Relaxed structures: ZnTe

In ZnTe, every Zn atom was replaced by Mg or Cd. Each began in the structure of ZnTe, and the atoms and the lattice relaxed within its symmetry.

ZnTe (P63mc), relaxed in PBE+SOC (SIESTA):
{"group": "P6_3mc", "cell": {"a": 4.368, "c": 7.114}, "sites": [["Te", "2b", "1/3", "2/3", 0.3756], ["Zn", "2b", "1/3", "2/3", 0.9994]]}

MgTe (P63mc), relaxed in PBE (VASP):
{"group": "P6_3mc", "cell": {"a": 4.607, "c": 7.499}, "sites": [["Mg", "2b", "1/3", "2/3", 0.9993], ["Te", "2b", "1/3", "2/3", 0.3757]]}

CdTe (P63mc), relaxed in PBE+SOC (SIESTA):
{"group": "P6_3mc", "cell": {"a": 4.669, "c": 7.598}, "sites": [["Cd", "2b", "1/3", "2/3", 0.9992], ["Te", "2b", "1/3", "2/3", 0.3758]]}
